Relaxed structures: W2MoTaN4

A uniaxial stress strained W2MoTaN4 along [1-100]. Positive strain is tensile. The atoms and the rest of the lattice relaxed, so that the only stress is the imposed one.

W2MoTaN4 (P3m1), relaxed in PBEsol (VASP):
{"group": "P3m1", "cell": {"a": 2.846, "c": 11.531}, "sites": [["Mo", "1a", 0, 0, 0.2484], ["N", "1b", "1/3", "2/3", 0.6329], ["N", "1b", "1/3", "2/3", 0.8706], ["N", "1c", "2/3", "1/3", 0.1274], ["N", "1c", "2/3", "1/3", 0.3681], ["Ta", "1a", 0, 0, 0.4987], ["W", "1a", 0, 0, 0.002], ["W", "1a", 0, 0, 0.7518]]}

W2MoTaN4 (P3m1), -1.2% uniaxial strain along [1-100], relaxed in PBEsol (VASP):
{"group": "Cm", "cell": {"a": 4.871, "b": 2.858, "c": 11.556, "beta": 90.0}, "sites": [["Mo", "2a", 0.4993, 0.5, 0.2484], ["N", "2a", 0.1648, 0.5, 0.1275], ["N", "2a", 0.1649, 0.5, 0.368], ["N", "2a", 0.3348, 0, 0.633], ["N", "2a", 0.3351, 0, 0.8706], ["Ta", "2a", 0.0002, 0, 0.4986], ["W", "2a", 0.0004, 0, 0.002], ["W", "2a", 0.0006, 0, 0.7518]]}

W2MoTaN4 (P3m1), -2.4% uniaxial strain along [1-100], relaxed in PBEsol (VASP):
{"group": "Cm", "cell": {"a": 4.812, "b": 2.87, "c": 11.578, "beta": 90.01}, "sites": [["Mo", "2a", 0.4987, 0.5, 0.2485], ["N", "2a", 0.163, 0.5, 0.1276], ["N", "2a", 0.1631, 0.5, 0.3679], ["N", "2a", 0.3363, 0, 0.633], ["N", "2a", 0.3369, 0, 0.8706], ["Ta", "2a", 0.0002, 0, 0.4987], ["W", "2a", 0.0008, 0, 0.002], ["W", "2a", 0.0011, 0, 0.7518]]}

W2MoTaN4 (P3m1), -3.6% uniaxial strain along [1-100], relaxed in PBEsol (VASP):
{"group": "Cm", "cell": {"a": 4.753, "b": 2.882, "c": 11.6, "beta": 90.03}, "sites": [["Mo", "2a", 0.4981, 0.5, 0.2485], ["N", "2a", 0.1612, 0.5, 0.1275], ["N", "2a", 0.1612, 0.5, 0.3678], ["N", "2a", 0.3378, 0, 0.633], ["N", "2a", 0.3386, 0, 0.8706], ["Ta", "2a", 0.0003, 0, 0.4987], ["W", "2a", 0.0012, 0, 0.002], ["W", "2a", 0.0015, 0, 0.7517]]}

W2MoTaN4 (P3m1), -3.6% uniaxial strain along [1-100], other dimensions held, relaxed in PBEsol (VASP):
{"group": "Cm", "cell": {"a": 4.753, "b": 2.846, "c": 11.531, "beta": 90.0}, "sites": [["Mo", "2a", 0.4986, 0.5, 0.2485], ["N", "2a", 0.1623, 0.5, 0.1277], ["N", "2a", 0.1625, 0.5, 0.368], ["N", "2a", 0.3369, 0, 0.6326], ["N", "2a", 0.3376, 0, 0.8709], ["Ta", "2a", 0.0002, 0, 0.4987], ["W", "2a", 0.0007, 0, 0.0019], ["W", "2a", 0.0011, 0, 0.7516]]}
